Computed properties of Hf9Pd11 (I4/m)

This crystal was derived from Hf9Ni11 (I4/m) by replacing Ni by Pd.

How was it computed?
r2SCAN: meta-GGA DFT (our DFT code), gave the structure
HSE06: hybrid DFT (our DFT code), at the r2SCAN geometry
PBEsol: plane-wave DFT (our DFT code), relaxed for itself

Computing times, on virtual CPUs of a shared AMD EPYC server
Method | k-points | One run
r2SCAN (our DFT code) | 6×6×6 | 3.7 min on 2 CPUs
r2SCAN (GPAW) | 6×6×6 | not given
PBEsol (our DFT code) | 6×6×6 | 1.8 min on 2 CPUs
r2SCAN (our DFT code, second run) | 6×6×6 | 2.1 min on 2 CPUs
HSE06 (our DFT code) | 6×6×6 | 1.7 min on 16 CPUs
HISS (our DFT code) | 6×6×6 | 1.8 min on 16 CPUs
One run is the wall time to compute the 20-atom cell from scratch, at fixed geometry with those k-points, plus any analysis of its bands, orbitals and charges, which differs between methods.

A machine-learned potential finds that this structure, once disturbed, distorts and gains at least 19 meV per atom. HSE06 tends to make a metal's bands too wide and its moments too large, so a GGA is often nearer to measurement. The density of states is a broadened average over interpolated bands, and can be 20% or more from the value at the Fermi level itself.

What does the calculation predict?
Property | Method and value
Formation energy (eV/atom) | r2SCAN gives −0.687, PBEsol gives −0.680
Volume per atom (Å³) | r2SCAN gives 17.93, PBEsol gives 17.55
Density of states within 0.4 eV of E_F (states/eV per atom) | r2SCAN gives 0.64, HSE06 gives 0.47, PBEsol gives 0.73

It has no band gap in r2SCAN. It has none in HSE06 or HISS either.

What is known of its stability?
At 0 K, the machine-learned potential MACE-MPA-0 finds it unstable, with imaginary vibration at the zone centre (down to 45i cm⁻¹).

Where are the atoms?
The crystal is tetragonal (I4/m). Its primitive cell in POSCAR format:
Hf9Pd11
1.0
-5.141 5.141 3.3918
5.141 -5.141 3.3918
5.141 5.141 -3.3918
Pd Hf
11 9
Direct
0.5 0.5 0
0.75 0.25 0.5
0.25 0.75 0.5
0.901 0.5654 0.8901
0.099 0.4346 0.1099
0.011 0.901 0.3357
0.989 0.099 0.6643
0.6753 0.011 0.1099
0.3247 0.989 0.8901
0.5654 0.6753 0.6643
0.4346 0.3247 0.3357
0 0 0
0.095 0.3084 0.4033
0.905 0.6916 0.5967
0.6916 0.095 0.7866
0.3084 0.905 0.2134
0.2418 0.5858 0.8277
0.7582 0.4142 0.1723
0.4142 0.2418 0.656
0.5858 0.7582 0.344